Relaxed structures: Cu2Al

Films of Cu2Al were cut with (10-10) or (11-20) faces. Each has the bulk's composition, and bare surfaces. Indices refer to the conventional cell of the ordered crystal (P-3m1). On the cubic axes of the simpler crystal in which Al and Cu aren't told apart, (10-10) is of the type {211} and (11-20) is of the type {110}. The in-plane lattice was held at the bulk's, and all atoms relaxed.

Cu2Al (P-3m1), relaxed in r2SCAN:
{"group": "P-3m1", "cell": {"a": 4.115, "c": 5.044}, "sites": [["Al", "2d", "1/3", "2/3", 0.6829], ["Cu", "1a", 0, 0, 0], ["Cu", "1b", 0, 0, 0.5], ["Cu", "2d", "1/3", "2/3", 0.1772]]}

The (10-10) surface of Cu2Al (P-3m1), 10.7 Å film, relaxed in r2SCAN:
18
Lattice="4.1152 0 0 0 5.0449 0 0 0 22.4897" pbc="T T F"
Al 0 3.357 6.608
Cu 0 0.829 6.693
Cu 2.058 2.195 7.514
Cu 2.058 4.723 7.547
Al 0 1.714 8.919
Cu 0 4.288 8.93
Cu 2.058 0.827 10.035
Al 2.058 3.38 9.98
Cu 0 0 11.245
Cu 0 2.522 11.245
Al 2.058 1.665 12.51
Cu 2.058 4.218 12.455
Cu 0 0.757 13.56
Al 0 3.331 13.57
Cu 2.058 0.322 14.942
Cu 2.058 2.85 14.976
Cu 0 4.216 15.796
Al 0 1.688 15.881

The (10-10) surface of Cu2Al (P-3m1), 10.7 Å film, relaxed in PBEsol:
18
Lattice="4.1076 0 0 0 5.0331 0 0 0 22.4897" pbc="T T F"
Al 0 3.357 6.603
Cu 0 0.832 6.703
Cu 2.054 2.184 7.51
Cu 2.054 4.71 7.552
Al 0 1.704 8.925
Cu 0 4.275 8.932
Cu 2.054 0.833 10.04
Al 2.054 3.383 9.98
Cu 0 0 11.245
Cu 0 2.517 11.245
Cu 2.054 4.2 12.45
Al 2.054 1.65 12.51
Cu 0 0.758 13.558
Al 0 3.329 13.565
Cu 2.054 0.323 14.937
Cu 2.054 2.849 14.98
Cu 0 4.201 15.787
Al 0 1.676 15.886

The (11-20) surface of Cu2Al (P-3m1), 8.2 Å film, relaxed in r2SCAN:
24
Lattice="5.0449 0 0 0 7.1277 0 0 0 19.1638" pbc="T T F"
Al 1.745 1.2 6.334
Al 3.3 5.927 6.334
Cu 4.299 1.081 6.573
Cu 0 3.564 6.64
Cu 2.522 3.564 6.576
Cu 0.746 6.047 6.573
Cu 1.027 2.23 8.474
Al 3.541 2.393 8.518
Al 1.504 4.735 8.518
Cu 4.018 4.897 8.474
Cu 2.522 0 8.577
Cu 0 0 8.774
Cu 0 3.564 10.39
Al 1.504 1.171 10.645
Cu 2.522 3.564 10.587
Al 3.541 5.957 10.645
Cu 4.018 1.333 10.69
Cu 1.027 5.794 10.69
Cu 0 0 12.523
Cu 2.522 0 12.588
Cu 0.746 2.483 12.591
Cu 4.299 4.644 12.591
Al 3.3 2.364 12.83
Al 1.745 4.764 12.83

The (11-20) surface of Cu2Al (P-3m1), 8.2 Å film, relaxed in PBEsol:
24
Lattice="5.0331 0 0 0 7.1146 0 0 0 19.1638" pbc="T T F"
Al 1.736 1.205 6.311
Al 3.297 5.91 6.311
Cu 4.286 1.074 6.572
Cu 0 3.557 6.646
Cu 2.517 3.557 6.601
Cu 0.747 6.04 6.572
Cu 1.06 2.221 8.463
Al 3.569 2.386 8.524
Al 1.465 4.728 8.524
Cu 3.973 4.893 8.463
Cu 2.517 0 8.573
Cu 0 0 8.782
Cu 0 3.557 10.381
Al 1.465 1.171 10.639
Cu 2.517 3.557 10.591
Al 3.569 5.944 10.639
Cu 3.973 1.336 10.701
Cu 1.06 5.778 10.701
Cu 0 0 12.518
Cu 2.517 0 12.563
Cu 0.747 2.483 12.592
Cu 4.286 4.632 12.592
Al 3.297 2.352 12.853
Al 1.736 4.762 12.853
